Trigonal V2Sn2S6TeSe from first principles

This crystal was built from NbSnS3Se (P3m1; itself made from SnS2 by substitution) by replacing 50% of the Se by Te in an ordered pattern, then replacing Nb by Ta, then replacing Ta by V.

How was it computed?
rVV10: plane-wave DFT (our DFT code), gave the structure
r2SCAN: meta-GGA DFT (our DFT code), at the rVV10 geometry

Computing times, on virtual CPUs of a shared Intel Xeon (Granite Rapids) server
Method | k-points | One run
rVV10 (our DFT code) | 10×10×1 | 3 min on 2 CPUs
r2SCAN (our DFT code) | 10×10×1 | 6.4 min on 1 CPU
HSE03 (our DFT code) | 6×6×1 | 9.7 min on 4 CPUs
One run is the wall time to compute the 12-atom cell from scratch, at fixed geometry with those k-points, plus any analysis of its bands, orbitals and charges, which differs between methods.

A machine-learned potential finds that this structure, once disturbed, distorts and gains at least 6 meV per atom. The density of states is a broadened average over interpolated bands, and can be 20% or more from the value at the Fermi level itself. The formation energy's elemental references include the S8 molecule. Bulk V2Sn2S6TeSe was computed with parallel spins. At its relaxed geometry under rVV10, the lower of two antiparallel starts ends within 15 meV per magnetic atom, so the true order is left open. The geometry comes from the rVV10 functional, which tends to make lattice constants too large, by up to about 3%.

Where are the atoms?
The crystal is trigonal (P3m1). Its primitive cell in POSCAR format:
V2Sn2S6TeSe
1.0
3.615 0 0
-1.8075 3.1307 0
0 0 24.1689
S Te Se V Sn
6 1 1 2 2
Direct
0.6667 0.3333 0.1236
0.6667 0.3333 0.6353
0.3333 0.6667 0.9968
0.3333 0.6667 0.5085
0.3333 0.6667 0.248
0.3333 0.6667 0.7573
0 0 0.3725
0 0 0.8726
0.6667 0.3333 0.2947
0.6667 0.3333 0.8082
0 0 0.0602
0 0 0.5723

What does the calculation predict?
Formation energy (eV/atom): rVV10 gives −0.567
Spin moment per atom (μB): rVV10 gives 0.18, r2SCAN gives 0.18
Volume per atom (Å³): rVV10 gives 22.79
Density of states within 0.4 eV of E_F (states/eV per atom): rVV10 gives 0.44, r2SCAN gives 0.34

It has no band gap in rVV10, and the states at the Fermi level are mainly V d. Local-orbital PBE in the program CP2K has no result, as it didn't converge within the allowed steps.